Relaxed structures: Cu3SbSe4

In Cu3SbSe4 at 1.5 GPa, every Se atom was replaced by S or Te. Each began in the structure of Cu3SbSe4, and the atoms and the lattice relaxed at 1.5 GPa within its symmetry.

Cu3SbSe4 (R3m), at 1.5 GPa, relaxed in r2SCAN (VASP):
{"group": "R3m", "cell": {"a": 3.899, "c": 40.492}, "sites": [["Cu", "3a", 0, 0, 0.2501], ["Cu", "3a", 0, 0, 0.5112], ["Cu", "3a", 0, 0, 0.9924], ["Sb", "3a", 0, 0, 0.7426], ["Se", "3a", 0, 0, 0.1916], ["Se", "3a", 0, 0, 0.4521], ["Se", "3a", 0, 0, 0.6753], ["Se", "3a", 0, 0, 0.9347]]}

Cu3SbSe4 (R3m), at 1.5 GPa, relaxed in PBE+D3(BJ) (CP2K):
{"group": "R3m", "cell": {"a": 3.898, "c": 40.616}, "sites": [["Cu", "3a", 0, 0, 0.0077], ["Cu", "3a", 0, 0, 0.4887], ["Cu", "3a", 0, 0, 0.75], ["Sb", "3a", 0, 0, 0.2572], ["Se", "3a", 0, 0, 0.0655], ["Se", "3a", 0, 0, 0.325], ["Se", "3a", 0, 0, 0.5476], ["Se", "3a", 0, 0, 0.8083]]}

Cu3SbS4 (R3m), at 1.5 GPa, relaxed in PBE (VASP):
{"group": "R3m", "cell": {"a": 3.729, "c": 39.083}, "sites": [["Cu", "3a", 0, 0, 0.2502], ["Cu", "3a", 0, 0, 0.5106], ["Cu", "3a", 0, 0, 0.9923], ["S", "3a", 0, 0, 0.1922], ["S", "3a", 0, 0, 0.4524], ["S", "3a", 0, 0, 0.675], ["S", "3a", 0, 0, 0.9348], ["Sb", "3a", 0, 0, 0.7426]]}

Cu3SbS4 (R3m), at 1.5 GPa, relaxed in PBE+D3(BJ) (CP2K):
{"group": "R3m", "cell": {"a": 3.671, "c": 39.227}, "sites": [["Cu", "3a", 0, 0, 0.2499], ["Cu", "3a", 0, 0, 0.5103], ["Cu", "3a", 0, 0, 0.9916], ["S", "3a", 0, 0, 0.1929], ["S", "3a", 0, 0, 0.4532], ["S", "3a", 0, 0, 0.6746], ["S", "3a", 0, 0, 0.9348], ["Sb", "3a", 0, 0, 0.7428]]}

Cu3SbTe4 (R3m), at 1.5 GPa, relaxed in PBE (VASP):
{"group": "R3m", "cell": {"a": 4.217, "c": 43.479}, "sites": [["Cu", "3a", 0, 0, 0.2501], ["Cu", "3a", 0, 0, 0.511], ["Cu", "3a", 0, 0, 0.9931], ["Sb", "3a", 0, 0, 0.7429], ["Te", "3a", 0, 0, 0.1913], ["Te", "3a", 0, 0, 0.4514], ["Te", "3a", 0, 0, 0.6753], ["Te", "3a", 0, 0, 0.9347]]}

Cu3SbTe4 (R3m), at 1.5 GPa, relaxed in r2SCAN (VASP):
{"group": "R3m", "cell": {"a": 4.173, "c": 43.294}, "sites": [["Cu", "3a", 0, 0, 0.0072], ["Cu", "3a", 0, 0, 0.4891], ["Cu", "3a", 0, 0, 0.7498], ["Sb", "3a", 0, 0, 0.2573], ["Te", "3a", 0, 0, 0.0652], ["Te", "3a", 0, 0, 0.3248], ["Te", "3a", 0, 0, 0.5483], ["Te", "3a", 0, 0, 0.8083]]}

Cu3SbTe4 (R3m), at 1.5 GPa, relaxed in PBE+D3(BJ) (CP2K):
{"group": "R3m", "cell": {"a": 4.175, "c": 43.479}, "sites": [["Cu", "3a", 0, 0, 0.2504], ["Cu", "3a", 0, 0, 0.5106], ["Cu", "3a", 0, 0, 0.9927], ["Sb", "3a", 0, 0, 0.7427], ["Te", "3a", 0, 0, 0.1919], ["Te", "3a", 0, 0, 0.4518], ["Te", "3a", 0, 0, 0.6752], ["Te", "3a", 0, 0, 0.9347]]}
